Relaxed structures: Sc3GeTe2

In Sc3GeTe2, one Ge atom in 6 was replaced by Si, Ni or Sb. All runs used one cell of 36 atoms, in which the atoms and the lattice relaxed.

Sc3GeTe2 (C2/c), relaxed in PBEsol:
{"group": "C2/c", "cell": {"a": 7.041, "b": 12.034, "c": 6.941, "beta": 109.7}, "sites": [["Ge", "4e", 0, 0.0908, 0.25], ["Sc", "4d", 0.25, 0.25, 0.5], ["Sc", "8f", 0.2132, 0.0729, 0.9922], ["Te", "4e", 0, 0.2602, 0.75], ["Te", "4e", 0, 0.4197, 0.25]]}

Sc3GeTe2 (C2/c), relaxed in r2SCAN+rVV10:
{"group": "C2/c", "cell": {"a": 7.112, "b": 12.148, "c": 7.009, "beta": 109.76}, "sites": [["Ge", "4e", 0, 0.0902, 0.25], ["Sc", "4d", 0.25, 0.25, 0.5], ["Sc", "8f", 0.2123, 0.0722, 0.9941], ["Te", "4e", 0, 0.2589, 0.75], ["Te", "4e", 0, 0.4192, 0.25]]}

Si substituting for Ge in Sc3GeTe2 (C2/c), 1 in 6, relaxed in r2SCAN:
36
Lattice="1.1919 -6.0957 6.6182 1.1919 6.0957 6.6182 -9.5256 0 6.6239" pbc="T T T"
Sc 0.338 -0.876 3.268
Sc -2.71 0.879 3.341
Ge -1.783 -1.097 4.964
Te -5.354 0.986 4.963
Sc -0.59 -3.051 6.621
Sc -0.853 0.88 6.584
Sc -4.168 3.049 6.622
Sc -0.316 5.215 6.644
Sc -3.906 -0.878 6.655
Ge 0.602 -4.995 8.273
Te -2.976 -3.151 8.275
Te -6.546 -0.986 8.276
Te 0.594 -0.986 8.274
Ge -2.976 1.098 8.275
Te -6.55 2.94 8.272
Te 0.598 2.94 8.278
Sc -5.362 -3.051 9.93
Sc -2.046 -0.878 9.896
Sc -1.784 3.049 9.928
Sc -8.917 3.064 9.945
Sc -5.098 0.88 9.966
Te -7.739 -2.942 11.587
Te -0.594 -2.943 11.584
Ge -4.169 -1.097 11.586
Te -7.739 0.985 11.587
Te -0.597 0.986 11.587
Te -4.166 3.152 11.584
Si -7.739 4.995 11.587
Sc -6.81 -5.234 13.188
Sc -3.241 0.879 13.209
Sc -6.56 3.064 13.23
Sc -6.29 -0.876 13.282
Te -1.784 -0.986 14.893
Ge -5.362 1.101 14.895
Sc -4.444 -0.881 16.525
Sc -7.475 0.861 16.605

Si substituting for Ge in Sc3GeTe2 (C2/c), 1 in 6, relaxed in PBEsol:
36
Lattice="1.179 -6.014 6.5302 1.179 6.014 6.5302 -9.3817 0 6.5284" pbc="T T T"
Sc 0.353 -0.875 3.21
Sc -2.684 0.878 3.309
Ge -1.753 -1.091 4.896
Te -5.272 0.965 4.891
Sc -0.578 -3.009 6.531
Sc -0.82 0.879 6.48
Sc -4.103 3.008 6.53
Sc -3.861 -0.877 6.578
Sc -0.323 5.134 6.571
Ge 0.6 -4.919 8.162
Te -2.927 -3.128 8.162
Te -6.444 -0.966 8.16
Te 0.591 -0.966 8.164
Ge -2.927 1.091 8.162
Te -6.45 2.881 8.156
Te 0.597 2.881 8.168
Sc -1.992 -0.877 9.746
Sc -5.276 -3.009 9.793
Sc -5.033 0.879 9.844
Sc -8.781 3.023 9.806
Sc -1.75 3.008 9.794
Te -7.617 -2.884 11.426
Te -0.577 -2.885 11.429
Ge -4.1 -1.091 11.428
Te -7.617 0.965 11.426
Te -0.581 0.965 11.433
Te -4.097 3.129 11.426
Si -7.617 4.92 11.426
Sc -6.684 -5.153 12.99
Sc -3.169 0.878 13.015
Sc -6.454 3.023 13.046
Sc -6.206 -0.875 13.114
Te -1.748 -0.966 14.692
Ge -5.275 1.095 14.692
Sc -4.351 -0.88 16.284
Sc -7.372 0.861 16.393

Si substituting for Ge in Sc3GeTe2 (C2/c), 1 in 6, relaxed in r2SCAN+rVV10:
36
Lattice="1.1879 -6.0718 6.5923 1.1879 6.0718 6.5923 -9.4793 0 6.5953" pbc="T T T"
Sc 0.343 -0.876 3.253
Sc -2.703 0.879 3.331
Ge -1.774 -1.095 4.944
Te -5.328 0.981 4.942
Sc -0.586 -3.038 6.594
Sc -3.892 -0.878 6.631
Sc -0.842 0.879 6.555
Sc -4.147 3.037 6.595
Sc -0.32 5.191 6.622
Ge 0.601 -4.974 8.24
Te -2.96 -3.143 8.242
Te -6.513 -0.981 8.242
Te 0.593 -0.981 8.242
Ge -2.96 1.095 8.242
Te -6.517 2.924 8.238
Te 0.598 2.924 8.246
Sc -5.333 -3.038 9.889
Sc -2.028 -0.878 9.852
Sc -5.077 0.879 9.929
Sc -1.773 3.037 9.889
Sc -8.874 3.051 9.902
Te -7.699 -2.926 11.539
Te -0.588 -2.928 11.538
Ge -4.146 -1.095 11.539
Te -7.699 0.981 11.539
Te -0.592 0.981 11.541
Te -4.143 3.144 11.538
Si -7.699 4.974 11.539
Sc -6.769 -5.209 13.131
Sc -6.263 -0.876 13.231
Sc -3.217 0.879 13.153
Sc -6.525 3.051 13.177
Te -1.772 -0.981 14.834
Ge -5.333 1.098 14.835
Sc -4.412 -0.88 16.454
Sc -7.442 0.862 16.54

Ni substituting for Ge in Sc3GeTe2 (C2/c), 1 in 6, relaxed in r2SCAN:
36
Lattice="1.1958 -6.0971 6.6052 1.1958 6.0971 6.6052 -9.5217 0 6.6045" pbc="T T T"
Sc 0.351 -0.871 3.251
Sc -2.715 0.875 3.306
Ge -1.781 -1.096 4.944
Te -5.332 0.983 4.93
Sc -0.116 5.186 6.472
Sc -0.581 -3.055 6.609
Sc -3.914 -0.883 6.634
Sc -0.844 0.881 6.568
Sc -4.162 3.045 6.61
Te 0.585 -0.987 8.25
Te -6.547 2.926 8.234
Ge 0.62 -4.983 8.262
Te -2.971 -3.146 8.256
Te -6.527 -0.987 8.263
Ge -2.971 1.087 8.256
Te 0.606 2.926 8.279
Sc -5.36 -3.055 9.903
Sc -2.028 -0.883 9.878
Sc -5.097 0.881 9.944
Sc -1.78 3.045 9.903
Sc -8.848 3.153 9.988
Te -0.591 -2.956 11.555
Te -7.732 -2.922 11.558
Ge -4.161 -1.096 11.568
Te -7.732 0.978 11.558
Te -0.609 0.983 11.582
Te -4.155 3.141 11.562
Ni -7.732 5.044 11.558
Sc -6.814 -5.286 13.101
Sc -6.616 3.153 13.128
Sc -3.227 0.875 13.206
Sc -6.293 -0.871 13.261
Te -1.775 -1.004 14.861
Ge -5.366 1.114 14.856
Sc -4.63 -0.912 16.646
Sc -7.454 0.811 16.621

Ni substituting for Ge in Sc3GeTe2 (C2/c), 1 in 6, relaxed in PBEsol:
36
Lattice="1.1813 -6.0082 6.5173 1.1813 6.0082 6.5173 -9.369 0 6.5099" pbc="T T T"
Sc 0.368 -0.875 3.201
Sc -2.683 0.881 3.296
Ge -1.747 -1.087 4.883
Te -5.251 0.96 4.859
Sc -0.571 -3.007 6.52
Sc -0.808 0.887 6.467
Sc -4.094 3.001 6.509
Sc -0.207 5.116 6.494
Sc -3.863 -0.879 6.56
Te -2.919 -3.119 8.144
Te -6.425 -0.963 8.144
Te 0.586 -0.963 8.143
Ge -2.919 1.085 8.144
Te -6.453 2.851 8.103
Ge 0.623 -4.893 8.161
Te 0.614 2.851 8.184
Sc -1.975 -0.879 9.727
Sc -5.268 -3.007 9.767
Sc -5.031 0.887 9.82
Sc -1.744 3.001 9.778
Sc -8.72 3.086 9.831
Te -7.604 -2.873 11.398
Te -0.566 -2.882 11.407
Ge -4.091 -1.087 11.404
Te -7.604 0.967 11.398
Te -0.588 0.96 11.428
Te -4.092 3.126 11.397
Ni -7.604 4.943 11.398
Sc -6.695 -5.216 12.893
Sc -3.155 0.881 12.991
Sc -6.488 3.086 12.966
Sc -6.206 -0.875 13.086
Ge -5.28 1.115 14.643
Te -1.738 -0.973 14.661
Sc -4.45 -0.892 16.31
Sc -7.332 0.793 16.421

Ni substituting for Ge in Sc3GeTe2 (C2/c), 1 in 6, relaxed in r2SCAN+rVV10:
36
Lattice="1.1922 -6.0728 6.5797 1.1922 6.0728 6.5797 -9.4758 0 6.576" pbc="T T T"
Sc 0.357 -0.872 3.237
Sc -2.705 0.876 3.298
Ge -1.771 -1.093 4.925
Te -5.307 0.977 4.909
Sc -0.833 0.882 6.539
Sc -0.127 5.164 6.461
Sc -0.577 -3.042 6.583
Sc -3.898 -0.883 6.611
Sc -4.141 3.033 6.581
Ge 0.622 -4.959 8.231
Te -2.955 -3.138 8.223
Te -6.495 -0.981 8.228
Te 0.585 -0.981 8.218
Ge -2.955 1.086 8.223
Te -6.516 2.909 8.198
Te 0.607 2.909 8.248
Sc -2.011 -0.883 9.836
Sc -5.332 -3.042 9.864
Sc -5.077 0.882 9.907
Sc -1.769 3.033 9.865
Sc -8.809 3.134 9.941
Te -7.693 -2.908 11.511
Te -0.584 -2.938 11.511
Ge -4.139 -1.093 11.521
Te -7.693 0.975 11.511
Te -0.602 0.977 11.538
Te -4.134 3.135 11.515
Ni -7.693 5.02 11.511
Sc -6.774 -5.262 13.045
Sc -3.204 0.876 13.148
Sc -6.576 3.134 13.081
Sc -6.266 -0.872 13.21
Te -1.763 -0.997 14.803
Ge -5.339 1.113 14.795
Sc -4.59 -0.908 16.565
Sc -7.42 0.811 16.557

Sb substituting for Ge in Sc3GeTe2 (C2/c), 1 in 6, relaxed in r2SCAN:
36
Lattice="1.1932 -6.1247 6.6539 1.1932 6.1247 6.6539 -9.5405 0 6.6603" pbc="T T T"
Sc 0.319 -0.884 3.31
Sc -2.742 0.876 3.391
Ge -1.801 -1.106 4.995
Te -5.383 0.997 5.017
Sc -0.615 -3.047 6.648
Sc -0.866 0.868 6.612
Sc -4.171 3.058 6.65
Sc -3.912 -0.876 6.702
Sc -0.457 5.267 6.765
Ge 0.553 -5.046 8.308
Te -2.981 -3.165 8.32
Te -6.569 -0.989 8.328
Te 0.608 -0.989 8.312
Ge -2.981 1.106 8.32
Te 0.584 2.982 8.287
Te -6.546 2.982 8.353
Sc 1.7 -3.181 9.889
Sc -2.049 -0.876 9.938
Sc -5.347 -3.047 9.992
Sc -5.096 0.868 10.028
Sc -1.79 3.058 9.99
Te -0.602 -2.962 11.642
Ge -4.161 -1.106 11.645
Te -0.579 0.997 11.623
Te -7.751 -2.956 11.65
Te -7.751 0.993 11.65
Te -4.167 3.163 11.652
Sb -7.751 5 11.65
Sc -3.22 0.876 13.249
Sc -6.28 -0.884 13.33
Sc -6.812 -5.137 13.383
Sc -6.469 2.943 13.405
Te -1.788 -0.992 14.974
Ge -5.321 1.079 14.986
Sc -4.312 -0.858 16.529
Sc -7.496 0.987 16.571

Sb substituting for Ge in Sc3GeTe2 (C2/c), 1 in 6, relaxed in PBEsol:
36
Lattice="1.1801 -6.0423 6.5648 1.1801 6.0423 6.5648 -9.3968 0 6.5641" pbc="T T T"
Sc 0.331 -0.882 3.245
Sc -2.721 0.874 3.358
Ge -1.772 -1.1 4.926
Te -5.305 0.98 4.953
Sc -0.833 0.868 6.506
Sc -0.599 -3.009 6.56
Sc -3.868 -0.875 6.625
Sc -4.105 3.02 6.561
Sc -0.462 5.18 6.673
Ge 0.544 -4.975 8.191
Te -2.932 -3.143 8.206
Te -6.47 -0.967 8.211
Te 0.606 -0.967 8.201
Ge -2.932 1.1 8.206
Te -6.439 2.928 8.243
Te 0.575 2.928 8.168
Sc 1.686 -3.134 9.756
Sc -1.996 -0.875 9.786
Sc -5.265 -3.009 9.851
Sc -5.031 0.868 9.905
Sc -1.759 3.02 9.851
Te -7.63 -2.892 11.488
Te -0.586 -2.905 11.479
Ge -4.092 -1.1 11.486
Te -7.63 0.974 11.488
Te -0.559 0.98 11.458
Te -4.098 3.137 11.497
Sb -7.63 4.92 11.488
Sc -3.143 0.874 13.054
Sc -6.691 -5.057 13.176
Sc -6.195 -0.882 13.166
Sc -6.369 2.908 13.22
Te -1.752 -0.971 14.77
Ge -5.228 1.067 14.785
Sc -4.222 -0.863 16.303
Sc -7.39 0.985 16.364

Sb substituting for Ge in Sc3GeTe2 (C2/c), 1 in 6, relaxed in r2SCAN+rVV10:
36
Lattice="1.1893 -6.0998 6.627 1.1893 6.0998 6.627 -9.494 0 6.6307" pbc="T T T"
Sc 0.324 -0.884 3.291
Sc -2.734 0.876 3.378
Ge -1.791 -1.104 4.974
Te -5.357 0.992 4.997
Sc -0.609 -3.036 6.621
Sc -0.854 0.869 6.581
Sc -4.15 3.047 6.623
Sc -3.898 -0.876 6.677
Sc -0.458 5.241 6.736
Ge 0.552 -5.025 8.272
Te -2.965 -3.158 8.285
Te -6.537 -0.984 8.292
Te 0.607 -0.984 8.279
Ge -2.965 1.103 8.285
Te -6.511 2.967 8.319
Te 0.582 2.967 8.251
Sc 1.697 -3.167 9.849
Sc -5.321 -3.036 9.949
Sc -2.031 -0.876 9.894
Sc -1.779 3.047 9.948
Sc -5.075 0.869 9.989
Te -7.712 -2.939 11.601
Te -0.596 -2.946 11.593
Ge -4.138 -1.104 11.597
Te -7.712 0.989 11.601
Te -0.572 0.992 11.574
Te -4.144 3.154 11.604
Sb -7.712 4.977 11.601
Sc -3.195 0.876 13.192
Sc -6.771 -5.114 13.321
Sc -6.253 -0.884 13.279
Sc -6.437 2.933 13.349
Te -1.776 -0.987 14.912
Ge -5.292 1.075 14.925
Sc -4.282 -0.859 16.461
Sc -7.464 0.986 16.507
